Relaxed structures: Bi3SbSTe5

One point defect at a time was put into Bi3SbSTe5: Te vacancy (site 1 of 5); Bi-on-Te antisite (site 2 of 5); Cu interstitial. The perfect cell has 30 atoms. Its lattice was held, and the atoms relaxed.

A neutral Te vacancy (site 1 of 5) in Bi3SbSTe5 (Cm), 30-atom cell, relaxed in rVV10 (our DFT code):
29
Lattice="-0.0042 7.6298 0.0026 6.6013 3.8113 0.0051 -2.2122 -1.2772 -20.1946" pbc="T T T"
Te 4.34 2.506 -20.018
Te -0.016 2.591 -20.028
Te 2.231 6.321 -20.025
Bi -0.013 -0.007 -17.968
Bi 2.186 3.803 -17.881
Bi 4.382 7.621 -17.878
S 2.192 1.265 -16.615
S -0.019 5.081 -16.632
S 4.386 5.073 -16.63
Te -0.009 2.54 -14.027
Te 4.401 2.541 -14.05
Te 2.191 6.352 -14.024
Bi -0.015 -0.008 -12.261
Bi 2.197 3.82 -12.257
Bi 4.403 7.623 -12.254
Te 2.196 1.268 -10.08
Te -0.005 5.074 -10.118
Te 4.388 5.088 -10.115
Sb 0 2.541 -8.095
Sb 4.389 2.534 -8.104
Sb 2.197 6.359 -8.092
Te 0.026 0.015 -6.386
Te 2.196 3.77 -6.382
Te 4.359 7.647 -6.379
Te 0 5.082 -3.61
Te 4.397 5.089 -3.607
Bi 0.188 2.431 -1.977
Bi 4.214 2.433 -1.96
Bi 2.195 6.577 -1.974

A neutral Te vacancy (site 1 of 5) in Bi3SbSTe5 (Cm), 30-atom cell, relaxed in r2SCAN+D3(BJ) (our DFT code):
29
Lattice="-0.0003 7.4553 -0.0001 6.4561 3.7274 -0.0002 -2.1513 -1.242 -20.3983" pbc="T T T"
Te 4.26 2.459 -20.336
Te -0.026 2.456 -20.201
Te 2.114 6.205 -20.201
Bi 0.158 0.091 -18.187
Bi 2.106 3.787 -18.122
Bi 4.333 7.386 -18.122
S 0.008 4.889 -16.884
S 4.238 5.017 -16.884
S 2.156 1.245 -16.85
Te 4.282 2.472 -14.068
Te -0.034 2.463 -14.041
Te 2.115 6.194 -14.041
Bi -0.038 -0.022 -12.292
Bi 2.124 3.72 -12.302
Bi 4.283 7.434 -12.302
Te 2.122 1.225 -10.162
Te -0.025 4.947 -10.198
Te 4.271 4.961 -10.198
Sb -0.018 2.466 -8.224
Sb 4.273 2.467 -8.229
Sb 2.126 6.207 -8.224
Te -0.003 -0.001 -6.55
Te 2.131 3.678 -6.539
Te 4.25 7.462 -6.539
Te 0.067 4.981 -3.596
Te 4.347 5.023 -3.596
Bi 0.296 2.285 -2.048
Bi 2.126 6.569 -2.048
Bi 4.377 2.527 -1.871

A neutral Te vacancy (site 1 of 5) in Bi3SbSTe5 (Cm), 30-atom cell, relaxed in LDA (CP2K):
29
Lattice="-0.0036 7.4261 0.0006 6.4259 3.71 0.0012 -2.1449 -1.2383 -19.5051" pbc="T T T"
Te 4.216 2.434 -19.323
Te -0.021 2.52 -19.299
Te 2.168 6.148 -19.299
Bi 0.051 0.029 -17.328
Bi 2.122 3.724 -17.249
Bi 4.282 7.401 -17.248
S -0.016 4.94 -15.976
S 4.266 4.942 -15.975
S 2.133 1.232 -15.939
Te 4.273 2.467 -13.662
Te -0.018 2.465 -13.622
Te 2.122 6.178 -13.622
Bi -0.017 -0.01 -11.884
Bi 2.131 3.708 -11.882
Bi 4.273 7.417 -11.881
Te 2.126 1.228 -9.773
Te -0.01 4.929 -9.792
Te 4.26 4.953 -9.791
Sb 4.271 2.466 -7.864
Sb -0.011 2.474 -7.847
Sb 2.134 6.179 -7.846
Te 0.005 0.003 -6.166
Te 2.135 3.674 -6.156
Te 4.246 7.439 -6.155
Te 0.032 4.946 -3.512
Te 4.296 4.981 -3.511
Bi 0.222 2.34 -1.92
Bi 2.134 6.449 -1.92
Bi 4.227 2.44 -1.811

A neutral Bi-on-Te antisite (site 2 of 5) in Bi3SbSTe5 (Cm), 30-atom cell, spin-polarized, relaxed in rVV10 (our DFT code):
30
Lattice="-0.0042 7.6298 0.0026 6.6013 3.8113 0.0051 -2.2122 -1.2772 -20.1946" pbc="T T T"
Te -0.021 2.529 -19.958
Bi 4.388 2.533 -19.961
Te 2.176 6.347 -19.955
Bi -0.057 -0.033 -17.838
Bi 2.258 3.776 -17.847
Bi 4.395 7.697 -17.844
S 2.243 1.295 -16.527
S 4.389 5.003 -16.52
S -0.079 5.118 -16.522
Te -0.002 2.544 -14.089
Te 4.395 2.537 -14.093
Te 2.198 6.356 -14.087
Bi -0.002 -0.001 -12.333
Bi 2.198 3.816 -12.314
Bi 4.399 7.626 -12.311
Te 2.199 1.27 -10.139
Te -0.009 5.075 -10.144
Te 4.386 5.085 -10.141
Sb 4.393 2.536 -8.156
Sb -0.009 2.547 -8.144
Sb 2.197 6.348 -8.141
Te -0.004 -0.002 -6.406
Te 2.193 3.804 -6.431
Te 4.387 7.627 -6.429
Te 2.169 1.252 -3.698
Te -0.009 5.111 -3.704
Te 4.417 5.066 -3.701
Bi -0.01 2.541 -1.897
Bi 4.408 2.545 -1.883
Bi 2.191 6.351 -1.894

A neutral Bi-on-Te antisite (site 2 of 5) in Bi3SbSTe5 (Cm), 30-atom cell, spin-polarized, relaxed in r2SCAN+D3(BJ) (our DFT code) (doubtful):
30
Lattice="-0.0003 7.4553 -0.0001 6.4561 3.7274 -0.0002 -2.1513 -1.242 -20.3983" pbc="T T T"
Te 0.008 2.486 -20.191
Bi 4.308 2.487 -20.191
Te 2.157 6.219 -20.191
Bi -0.045 -0.026 -18.074
Bi 2.241 3.705 -18.094
Bi 4.329 7.543 -18.094
S 2.204 1.273 -16.812
S 4.316 4.906 -16.798
S -0.049 5.013 -16.798
Te -0.005 2.484 -14.119
Te 4.296 2.48 -14.12
Te 2.148 6.209 -14.119
Bi -0.005 -0.003 -12.38
Bi 2.149 3.725 -12.363
Bi 4.3 7.454 -12.363
Te 2.149 1.241 -10.226
Te -0.011 4.955 -10.231
Te 4.285 4.968 -10.231
Sb -0.013 2.482 -8.269
Sb 4.293 2.478 -8.279
Sb 2.143 6.203 -8.27
Te -0.01 -0.006 -6.557
Te 2.14 3.716 -6.591
Te 4.288 7.45 -6.591
Te 2.135 1.233 -3.658
Te 0.013 4.994 -3.666
Te 4.331 4.969 -3.666
Bi 0.002 2.49 -1.87
Bi 4.319 2.494 -1.894
Bi 2.156 6.212 -1.87

A neutral Bi-on-Te antisite (site 2 of 5) in Bi3SbSTe5 (Cm), 30-atom cell, spin-polarized, relaxed in LDA (CP2K):
30
Lattice="-0.0036 7.4261 0.0006 6.4259 3.71 0.0012 -2.1449 -1.2383 -19.5051" pbc="T T T"
Bi 4.281 2.472 -19.255
Te -0.009 2.468 -19.243
Te 2.129 6.184 -19.242
Bi -0.052 -0.03 -17.232
Bi 2.185 3.68 -17.238
Bi 4.276 7.478 -17.238
S 2.191 1.265 -15.889
S 4.274 4.881 -15.883
S -0.065 4.977 -15.884
Te 0.01 2.483 -13.681
Te 4.286 2.474 -13.694
Te 2.151 6.193 -13.68
Bi 0.006 0.003 -11.947
Bi 2.151 3.719 -11.934
Bi 4.293 7.429 -11.934
Te 2.146 1.239 -9.802
Te -0.001 4.941 -9.806
Te 4.275 4.955 -9.805
Sb -0.007 2.478 -7.883
Sb 4.283 2.473 -7.896
Sb 2.139 6.181 -7.882
Te 0.002 0.001 -6.161
Te 2.138 3.703 -6.186
Te 4.272 7.427 -6.185
Te 2.117 1.222 -3.591
Te 4.301 4.935 -3.599
Te -0.005 4.973 -3.599
Bi -0.012 2.464 -1.816
Bi 4.296 2.48 -1.809
Bi 2.124 6.184 -1.816

A neutral Cu interstitial in Bi3SbSTe5 (Cm), 30-atom cell, relaxed in rVV10 (our DFT code):
31
Lattice="-0.0042 7.6298 0.0026 6.6013 3.8113 0.0051 -2.2122 -1.2772 -20.1946" pbc="T T T"
Te -0.013 2.533 -19.838
Te 4.386 2.536 -19.835
Te 2.179 6.346 -19.849
Bi -0.021 -0.009 -17.78
Bi 2.181 3.8 -17.778
Bi 4.382 7.618 -17.777
S -0.025 5.074 -16.496
S 4.388 5.083 -16.494
S 2.19 8.89 -16.494
Te 0.031 2.523 -14.057
Te 4.399 2.579 -14.055
Te 2.162 6.337 -14.056
Bi 4.398 7.627 -12.437
Bi 0.001 0.002 -12.27
Bi 2.201 3.814 -12.267
Te 2.171 1.283 -10.074
Te 0.012 5.095 -10.07
Te 4.396 5.053 -10.071
Cu 4.383 7.618 -9.272
Sb 0.09 2.487 -7.969
Sb 4.398 2.649 -7.966
Sb 2.095 6.298 -7.967
Te 4.396 7.626 -6.372
Te -0.001 0.002 -6.241
Te 2.2 3.811 -6.238
Te -0.016 5.079 -3.524
Te 4.4 5.096 -3.52
Te 2.207 8.894 -3.52
Bi 0 2.543 -1.751
Bi 2.196 6.356 -1.751
Bi 4.401 2.543 -1.749

A neutral Cu interstitial in Bi3SbSTe5 (Cm), 30-atom cell, relaxed in r2SCAN+D3(BJ) (our DFT code):
31
Lattice="-0.0003 7.4553 -0.0001 6.4561 3.7274 -0.0002 -2.1513 -1.242 -20.3983" pbc="T T T"
Te 0.009 2.486 -20.053
Te 4.309 2.492 -20.053
Te 2.153 6.213 -20.066
Bi -0.007 0 -18.011
Bi 2.148 3.722 -18.011
Bi 4.303 7.455 -18.011
S -0.007 4.966 -16.748
S 4.312 4.979 -16.75
S 2.163 8.7 -16.75
Te 0.033 2.459 -14.093
Te 4.298 2.527 -14.093
Te 2.121 6.195 -14.101
Bi 4.317 7.463 -12.492
Bi 2.171 3.741 -12.32
Bi 0.021 7.465 -12.32
Te 2.125 1.261 -10.19
Te 4.307 4.937 -10.19
Te -0.028 4.954 -10.152
Cu 4.204 7.398 -9.299
Sb 0.074 2.427 -8.113
Sb 4.291 2.578 -8.113
Sb 2.007 6.129 -8.106
Te 4.338 7.475 -6.539
Te 0.026 0.019 -6.406
Te 2.182 3.741 -6.406
Te 0.002 4.971 -3.491
Te 4.316 4.985 -3.492
Te 2.171 8.701 -3.492
Bi 0.019 2.497 -1.74
Bi 2.171 6.224 -1.743
Bi 4.324 9.951 -1.74

A neutral Cu interstitial in Bi3SbSTe5 (Cm), 30-atom cell, relaxed in LDA (CP2K):
31
Lattice="-0.0036 7.4261 0.0006 6.4259 3.71 0.0012 -2.1449 -1.2383 -19.5051" pbc="T T T"
Te 2.127 6.18 -19.158
Te -0.005 2.468 -19.142
Te 4.276 2.474 -19.142
Bi -0.014 -0.003 -17.163
Bi 2.131 3.701 -17.163
Bi 4.276 7.421 -17.164
S -0.023 4.939 -15.852
S 4.282 4.953 -15.85
S 2.142 8.66 -15.85
Te 0.034 2.463 -13.657
Te 4.291 2.51 -13.657
Te 2.117 6.175 -13.659
Bi 4.288 7.428 -12.029
Bi 0.006 0.004 -11.89
Bi 2.147 3.715 -11.89
Te 2.127 1.249 -9.739
Te 4.286 4.929 -9.739
Te 0.012 4.959 -9.741
Cu 4.277 7.421 -8.906
Sb 0.092 2.425 -7.713
Sb 4.287 2.579 -7.712
Sb 2.051 6.136 -7.711
Te 4.28 7.423 -6.104
Te -0.001 0.003 -5.981
Te 2.143 3.71 -5.98
Te -0.013 4.944 -3.454
Te 4.281 4.956 -3.45
Te 2.144 8.658 -3.45
Bi -0.006 2.474 -1.694
Bi 2.134 6.184 -1.694
Bi 4.277 9.896 -1.692
